Relaxed structures: SnTeS4

In SnTeS4, one Te atom in 4 was replaced by Ga, In or Bi. All runs used one cell of 24 atoms, in which the atoms and the lattice relaxed.

SnTeS4 (Pmn21), relaxed in r2SCAN+D3(BJ) (our DFT code):
{"group": "Pmn2_1", "cell": {"a": 3.725, "b": 6.478, "c": 11.885}, "sites": [["S", "2a", 0, 0.2375, 0.6277], ["S", "2a", 0, 0.2394, 0.1247], ["S", "2a", 0, 0.5949, 0.3721], ["S", "2a", 0, 0.9275, 0.8757], ["Sn", "2a", 0, 0.9159, 0.5003], ["Te", "2a", 0, 0.5841, 0.9999]]}

SnTeS4 (Pmn21), relaxed in rVV10 (our DFT code):
{"group": "Pmn2_1", "cell": {"a": 3.808, "b": 6.612, "c": 11.703}, "sites": [["S", "2a", 0, 0.0741, 0.3712], ["S", "2a", 0, 0.4051, 0.8677], ["S", "2a", 0, 0.7608, 0.1321], ["S", "2a", 0, 0.7613, 0.6292], ["Sn", "2a", 0, 0.0831, 0.0003], ["Te", "2a", 0, 0.4168, 0.4998]]}

SnTeS4 (Pmn21), relaxed in r2SCAN+D3(BJ)-ATM (our DFT code):
{"group": "Pmn2_1", "cell": {"a": 3.728, "b": 6.483, "c": 11.979}, "sites": [["S", "2a", 0, 0.0729, 0.3767], ["S", "2a", 0, 0.4044, 0.8731], ["S", "2a", 0, 0.7611, 0.6237], ["S", "2a", 0, 0.7619, 0.1268], ["Sn", "2a", 0, 0.0835, 0.0002], ["Te", "2a", 0, 0.4165, 0.4999]]}

SnTeS4 (Pmn21), relaxed in SCAN+rVV10 (VASP):
{"group": "Pmn2_1", "cell": {"a": 3.731, "b": 6.484, "c": 11.88}, "sites": [["S", "2a", 0, 0.0758, 0.3752], ["S", "2a", 0, 0.3998, 0.8721], ["S", "2a", 0, 0.7582, 0.1281], ["S", "2a", 0, 0.7648, 0.6249], ["Sn", "2a", 0, 0.0788, 0.0004], ["Te", "2a", 0, 0.4207, 0.4997]]}

SnTeS4 (Pmn21), relaxed in HSE06+D3(BJ) (our DFT code):
{"group": "Pmn2_1", "cell": {"a": 3.681, "b": 6.388, "c": 11.52}, "sites": [["S", "2a", 0, 0.0739, 0.3727], ["S", "2a", 0, 0.4062, 0.869], ["S", "2a", 0, 0.7602, 0.1307], ["S", "2a", 0, 0.7608, 0.6278], ["Sn", "2a", 0, 0.0837, 0.0003], ["Te", "2a", 0, 0.4163, 0.4998]]}

Ga substituting for Te in SnTeS4 (Pmn21), 1 in 4, spin-polarized, relaxed in r2SCAN+D3(BJ) (our DFT code):
24
Lattice="7.3333 0 0 3.6667 -6.3667 -0.0002 -3.6667 -0.0006 -11.8813" pbc="T T T"
S 1.832 -4.839 -10.383
S 5.501 -4.839 -10.383
S 0 -1.523 -10.328
S 3.667 -1.526 -10.338
S 3.667 -5.856 -7.443
S 1.76 -2.68 -7.374
S 5.574 -2.68 -7.374
S 7.333 -5.802 -7.329
Te 3.667 -3.715 -5.941
Ga 7.333 -3.715 -5.939
Sn 1.833 -0.532 -5.939
Sn 5.5 -0.532 -5.939
S 1.754 -4.751 -4.504
S 5.579 -4.751 -4.504
S 0 -1.626 -4.547
S 3.667 -1.579 -4.437
S 3.667 -3.781 -1.546
S 7.333 -3.774 -1.544
S 1.835 -0.465 -1.502
S 5.498 -0.465 -1.502
Sn 3.667 -5.836 -0.002
Sn 7.333 -5.836 0.001
Te 1.833 -2.651 0
Te 5.5 -2.651 0

Ga substituting for Te in SnTeS4 (Pmn21), 1 in 4, spin-polarized, relaxed in rVV10 (our DFT code):
24
Lattice="7.5045 0 0 3.7523 -6.5084 0.0036 -3.7523 0.0064 -11.6561" pbc="T T T"
S 1.873 -4.934 -10.128
S 5.631 -4.934 -10.128
S 3.752 -1.556 -10.085
S 0 -1.548 -10.07
S 3.752 -5.993 -7.358
S 1.8 -2.736 -7.289
S 5.705 -2.736 -7.289
S 7.505 -5.93 -7.245
Te 3.752 -3.797 -5.829
Ga 7.505 -3.798 -5.825
Sn 1.877 -0.543 -5.828
Sn 5.628 -0.543 -5.828
S 1.785 -4.863 -4.357
S 5.719 -4.863 -4.357
S 0 -1.659 -4.405
S 3.752 -1.609 -4.296
S 3.752 -3.856 -1.571
S 7.505 -3.846 -1.566
S 1.877 -0.477 -1.529
S 5.627 -0.477 -1.529
Sn 3.752 -5.962 0.001
Sn 7.505 -5.963 0.004
Te 1.876 -2.706 0.002
Te 5.628 -2.706 0.002

Ga substituting for Te in SnTeS4 (Pmn21), 1 in 4, spin-polarized, relaxed in r2SCAN+D3(BJ)-ATM (our DFT code):
24
Lattice="7.3393 0 0 3.6696 -6.3718 -0.0004 -3.6696 -0.001 -11.979" pbc="T T T"
S 1.834 -4.844 -10.481
S 5.505 -4.844 -10.481
S 0 -1.526 -10.429
S 3.67 -1.528 -10.436
S 3.67 -5.861 -7.491
S 7.339 -5.808 -7.377
S 1.76 -2.681 -7.423
S 5.58 -2.681 -7.423
Te 3.67 -3.718 -5.99
Ga 7.339 -3.718 -5.988
Sn 1.835 -0.532 -5.987
Sn 5.504 -0.532 -5.987
S 1.755 -4.756 -4.552
S 5.584 -4.756 -4.552
S 0 -1.626 -4.596
S 3.67 -1.579 -4.485
S 3.67 -3.784 -1.546
S 7.339 -3.779 -1.545
S 1.836 -0.466 -1.502
S 5.503 -0.466 -1.502
Sn 3.67 -5.841 -0.001
Sn 7.339 -5.841 -0.001
Te 1.834 -2.654 0
Te 5.505 -2.654 0

In substituting for Te in SnTeS4 (Pmn21), 1 in 4, spin-polarized, relaxed in r2SCAN+D3(BJ) (our DFT code):
24
Lattice="7.4031 0 0 3.7015 -6.4292 0.0037 -3.7015 0.0062 -11.8557" pbc="T T T"
Sn 3.702 -5.88 -11.843
S 1.847 -4.874 -10.367
S 5.556 -4.874 -10.367
S 0 -1.523 -10.31
S 3.702 -1.517 -10.34
S 3.702 -5.91 -7.425
S 1.872 -2.65 -7.403
S 5.531 -2.65 -7.403
S 7.403 -5.944 -7.342
Te 3.702 -3.755 -5.927
In 7.403 -3.754 -5.921
Sn 1.851 -0.541 -5.924
Sn 5.552 -0.541 -5.924
S 0 -1.563 -4.498
S 1.87 -4.862 -4.442
S 5.533 -4.862 -4.442
S 3.702 -1.608 -4.425
S 3.702 -3.813 -1.531
S 7.403 -3.814 -1.529
S 1.86 -0.463 -1.489
S 5.543 -0.463 -1.489
Sn 3.702 -5.883 -0.008
Te 1.85 -2.668 0
Te 5.553 -2.668 0

In substituting for Te in SnTeS4 (Pmn21), 1 in 4, spin-polarized, relaxed in rVV10 (our DFT code):
24
Lattice="7.5695 0 0 3.7847 -6.5727 0.0073 -3.7847 0.0132 -11.6233" pbc="T T T"
Sn 3.785 -6 -11.606
S 1.886 -4.969 -10.104
S 5.683 -4.969 -10.104
S 3.785 -1.543 -10.084
S 0 -1.552 -10.043
S 3.785 -6.053 -7.336
S 7.569 -6.071 -7.252
S 1.906 -2.709 -7.311
S 5.663 -2.709 -7.311
Te 3.785 -3.838 -5.811
In 7.569 -3.839 -5.799
Sn 1.893 -0.553 -5.808
Sn 5.677 -0.553 -5.808
S 0 -1.601 -4.351
S 1.899 -4.977 -4.29
S 5.671 -4.977 -4.29
S 3.785 -1.637 -4.278
S 3.785 -3.884 -1.559
S 7.569 -3.888 -1.555
S 1.904 -0.476 -1.518
S 5.666 -0.476 -1.518
Sn 3.785 -6.009 -0.009
Te 1.892 -2.722 -0.001
Te 5.678 -2.722 -0.001

In substituting for Te in SnTeS4 (Pmn21), 1 in 4, spin-polarized, relaxed in r2SCAN+D3(BJ)-ATM (our DFT code):
24
Lattice="7.4087 0 0 3.7043 -6.4341 0.004 -3.7043 0.0068 -11.9556" pbc="T T T"
Sn 3.704 -5.883 -11.945
S 1.849 -4.878 -10.467
S 5.56 -4.878 -10.467
S 0 -1.524 -10.414
S 3.704 -1.518 -10.437
S 3.704 -5.914 -7.474
S 1.872 -2.65 -7.452
S 5.536 -2.65 -7.452
S 7.409 -5.949 -7.392
Te 3.704 -3.758 -5.976
In 7.409 -3.757 -5.97
Sn 1.852 -0.541 -5.974
Sn 5.556 -0.541 -5.974
S 1.871 -4.867 -4.492
S 5.537 -4.867 -4.492
S 0 -1.564 -4.549
S 3.704 -1.607 -4.474
S 3.704 -3.816 -1.531
S 7.409 -3.817 -1.529
S 1.86 -0.464 -1.489
S 5.549 -0.464 -1.489
Sn 3.704 -5.888 -0.006
Te 1.852 -2.671 0
Te 5.557 -2.671 0

In substituting for Te in SnTeS4 (Pmn21), 1 in 4, spin-polarized, relaxed in SCAN+rVV10 (VASP):
24
Lattice="7.4147 0 0 3.7073 -6.4373 0.0109 -3.7073 0.0195 -11.826" pbc="T T T"
Sn 3.707 -5.892 -11.808
Te -1.854 -2.669 -11.82
Te 1.854 -2.669 -11.82
S 1.852 -4.879 -10.325
S 5.563 -4.879 -10.325
S 0 -1.521 -10.273
S 3.707 -1.514 -10.299
S 3.707 -5.907 -7.411
S 1.874 -2.63 -7.39
S 5.541 -2.63 -7.39
S 7.415 -5.932 -7.329
Te 3.707 -3.735 -5.912
In 7.415 -3.748 -5.916
Sn 1.852 -0.515 -5.91
Sn 5.563 -0.515 -5.91
S 0 -1.55 -4.49
S 1.863 -4.848 -4.42
S 5.551 -4.848 -4.42
S 3.707 -1.58 -4.411
S 3.707 -3.838 -1.521
S 7.415 -3.838 -1.523
S 1.859 -0.474 -1.488
S 5.556 -0.474 -1.488
Sn 3.707 -5.91 0.01

Bi substituting for Te in SnTeS4 (Pmn21), 1 in 4, spin-polarized, relaxed in r2SCAN+D3(BJ) (our DFT code):
24
Lattice="7.4445 0 0 3.7223 -6.5153 0.0003 -3.7223 0.0007 -11.867" pbc="T T T"
Sn 3.722 -5.951 -11.863
S 1.859 -4.935 -10.396
S 5.586 -4.935 -10.396
S 0 -1.531 -10.352
S 3.722 -1.523 -10.366
S 1.922 -2.634 -7.46
S 5.523 -2.634 -7.46
S 7.445 -6.114 -7.409
S 3.722 -6.037 -7.417
Te 3.722 -3.82 -5.931
Bi 7.445 -3.82 -5.918
Sn 1.861 -0.562 -5.928
Sn 5.583 -0.562 -5.928
S 1.931 -5.011 -4.39
S 5.514 -5.011 -4.39
S 3.722 -1.603 -4.441
S 0 -1.518 -4.441
S 3.722 -3.86 -1.522
S 7.445 -3.863 -1.524
S 1.868 -0.46 -1.479
S 5.577 -0.46 -1.479
Sn 3.722 -5.95 -0.009
Te 1.861 -2.692 -0.008
Te 5.584 -2.692 -0.008

Bi substituting for Te in SnTeS4 (Pmn21), 1 in 4, spin-polarized, relaxed in rVV10 (our DFT code):
24
Lattice="7.603 0 0 3.8015 -6.6609 0.0008 -3.8015 0.0017 -11.6569" pbc="T T T"
Sn 3.802 -6.075 -11.652
S 1.898 -5.034 -10.154
S 5.705 -5.034 -10.154
S 0 -1.563 -10.113
S 3.802 -1.549 -10.128
S 1.953 -2.703 -7.383
S 5.65 -2.703 -7.383
S 3.802 -6.181 -7.342
S 7.603 -6.249 -7.333
Te 3.802 -3.911 -5.832
Bi 7.603 -3.913 -5.808
Sn 1.901 -0.582 -5.824
Sn 5.702 -0.582 -5.824
S 1.97 -5.131 -4.253
S 5.633 -5.131 -4.253
S 0 -1.564 -4.304
S 3.802 -1.644 -4.308
S 7.603 -3.936 -1.554
S 3.802 -3.931 -1.548
S 1.909 -0.469 -1.509
S 5.694 -0.469 -1.509
Sn 3.802 -6.076 -0.009
Te 1.9 -2.743 -0.01
Te 5.703 -2.743 -0.01

Bi substituting for Te in SnTeS4 (Pmn21), 1 in 4, spin-polarized, relaxed in r2SCAN+D3(BJ)-ATM (our DFT code):
24
Lattice="7.4535 0 0 3.7268 -6.5188 0.001 -3.7268 0.002 -11.9582" pbc="T T T"
Sn 3.727 -5.952 -11.955
S 1.861 -4.935 -10.487
S 5.592 -4.935 -10.487
S 3.727 -1.522 -10.459
S 0 -1.529 -10.444
S 7.454 -6.12 -7.452
S 3.727 -6.042 -7.46
S 1.925 -2.634 -7.504
S 5.528 -2.634 -7.504
Te 3.727 -3.823 -5.975
Bi 7.454 -3.823 -5.965
Sn 1.863 -0.564 -5.972
Sn 5.59 -0.564 -5.972
S 3.727 -1.605 -4.485
S 0 -1.519 -4.486
S 1.933 -5.014 -4.436
S 5.521 -5.014 -4.436
S 3.727 -3.861 -1.522
S 7.454 -3.864 -1.523
S 1.87 -0.458 -1.479
S 5.584 -0.458 -1.479
Sn 3.727 -5.952 -0.009
Te 1.863 -2.692 -0.008
Te 5.59 -2.692 -0.008

Bi substituting for Te in SnTeS4 (Pmn21), 1 in 4, spin-polarized, relaxed in SCAN+rVV10 (VASP):
24
Lattice="7.4565 0 0 3.7283 -6.5228 0.0024 -3.7283 0.0045 -11.8814" pbc="T T T"
Sn 3.728 -5.979 -11.873
S 1.862 -4.952 -10.405
S 5.594 -4.952 -10.405
S 0 -1.541 -10.359
S 3.728 -1.533 -10.371
S 1.922 -2.615 -7.47
S 5.534 -2.615 -7.47
S 7.457 -6.101 -7.421
S 3.728 -6.036 -7.429
Te 3.728 -3.806 -5.938
Bi 7.457 -3.801 -5.93
Sn 1.865 -0.54 -5.939
Sn 5.592 -0.54 -5.939
S 3.728 -1.582 -4.45
S 1.925 -5.003 -4.396
S 5.531 -5.003 -4.396
S 0 -1.499 -4.449
S 3.728 -3.884 -1.516
S 7.457 -3.888 -1.517
S 1.869 -0.471 -1.482
S 5.587 -0.471 -1.482
Sn 3.728 -5.981 -0.003
Te 1.864 -2.715 -0.004
Te 5.593 -2.715 -0.004
